Relaxed structures: TaNbO5

Shear strain was applied to TaNbO5 between [010] and [100]. The strain is the decrease of the right angle between them, in hundredths of a radian. Indices refer to the conventional cell of the ordered crystal (P21/m). Only the atoms relaxed in the strained cells.

TaNbO5 (P21/m), +1.12% shear strain between [010] and [100], relaxed in PBE:
{"group": "P-1", "cell": {"a": 3.854, "b": 3.957, "c": 13.056, "alpha": 89.96, "beta": 90.0, "gamma": 89.36}, "sites": [["Nb", "2i", 0.25, 0.0607, 0.6038], ["O", "2i", 0.2484, 0.5127, 0.6013], ["O", "2i", 0.2489, 0.5122, 0.8974], ["O", "2i", 0.2501, 0.9955, 0.0649], ["O", "2i", 0.2501, 0.9959, 0.4345], ["O", "2i", 0.2507, 0.0099, 0.7496], ["Ta", "2i", 0.2499, 0.0463, 0.8957]]}

TaNbO5 (P21/m), +2.25% shear strain between [010] and [100], relaxed in PBE:
{"group": "P-1", "cell": {"a": 3.854, "b": 3.957, "c": 13.056, "alpha": 89.96, "beta": 90.0, "gamma": 88.71}, "sites": [["Nb", "2i", 0.2499, 0.0607, 0.6038], ["O", "2i", 0.2468, 0.5127, 0.6013], ["O", "2i", 0.2477, 0.5122, 0.8974], ["O", "2i", 0.2502, 0.9954, 0.0649], ["O", "2i", 0.2503, 0.9958, 0.4346], ["O", "2i", 0.2514, 0.0098, 0.7496], ["Ta", "2i", 0.2497, 0.0463, 0.8957]]}

TaNbO5 (P21/m), +3.38% shear strain between [010] and [100], relaxed in PBE:
{"group": "P-1", "cell": {"a": 3.854, "b": 3.958, "c": 13.056, "alpha": 89.96, "beta": 90.0, "gamma": 88.06}, "sites": [["Nb", "2i", 0.2499, 0.0607, 0.6038], ["O", "2i", 0.245, 0.5128, 0.6014], ["O", "2i", 0.2465, 0.5122, 0.8973], ["O", "2i", 0.2503, 0.9953, 0.0648], ["O", "2i", 0.2504, 0.9956, 0.4346], ["O", "2i", 0.2523, 0.0097, 0.7496], ["Ta", "2i", 0.2496, 0.0464, 0.8957]]}
